Relaxed structures: HfZr4O10

Biaxial strain was applied to HfZr4O10 in the (100) plane. Positive strain is tensile. Indices refer to the conventional cell of the ordered crystal (I4/m). On the cubic axes of the simpler crystal in which Zr and Hf aren't told apart, (100) is of the type {310}. The atoms and the rest of the lattice relaxed, so that the only stress is the imposed one.

HfZr4O10 (I4/m), +0.5% biaxial strain in the (100) plane, relaxed in PBE:
{"group": "C2/m", "cell": {"a": 11.41, "b": 5.138, "c": 8.056, "beta": 134.61}, "sites": [["Hf", "2a", 0, 0, 0], ["O", "4h", 0, 0.2494, 0.5], ["O", "8j", 0.0999, 0.2499, 0.9005], ["O", "8j", 0.1994, 0.2487, 0.2993], ["Zr", "4i", 0.1001, 0.5, 0.3999], ["Zr", "4i", 0.2001, 0, 0.8002]]}

HfZr4O10 (I4/m), +1% biaxial strain in the (100) plane, relaxed in PBE:
{"group": "C2/m", "cell": {"a": 11.389, "b": 5.163, "c": 8.029, "beta": 134.21}, "sites": [["Hf", "2a", 0, 0, 0], ["O", "4h", 0, 0.2488, 0.5], ["O", "8j", 0.0999, 0.2505, 0.9005], ["O", "8j", 0.1994, 0.2481, 0.2993], ["Zr", "4i", 0.1001, 0.5, 0.4], ["Zr", "4i", 0.2001, 0, 0.8002]]}

HfZr4O10 (I4/m), +1.5% biaxial strain in the (100) plane, relaxed in PBE:
{"group": "C2/m", "cell": {"a": 11.368, "b": 5.189, "c": 8.003, "beta": 133.81}, "sites": [["Hf", "2a", 0, 0, 0], ["O", "4h", 0, 0.2483, 0.5], ["O", "8j", 0.0999, 0.251, 0.9005], ["O", "8j", 0.1994, 0.2476, 0.2993], ["Zr", "4i", 0.1001, 0.5, 0.4001], ["Zr", "4i", 0.2001, 0, 0.8003]]}

HfZr4O10 (I4/m), +1.5% biaxial strain in the (100) plane, other dimensions held, relaxed in PBE:
{"group": "C2/m", "cell": {"a": 11.517, "b": 5.189, "c": 8.083, "beta": 134.57}, "sites": [["Hf", "2a", 0, 0, 0], ["O", "4h", 0, 0.2495, 0.5], ["O", "8j", 0.0999, 0.2498, 0.2993], ["O", "8j", 0.1994, 0.2488, 0.0994], ["Zr", "4i", 0.1001, 0.5, 0.8003], ["Zr", "4i", 0.2001, 0, 0.5999]]}
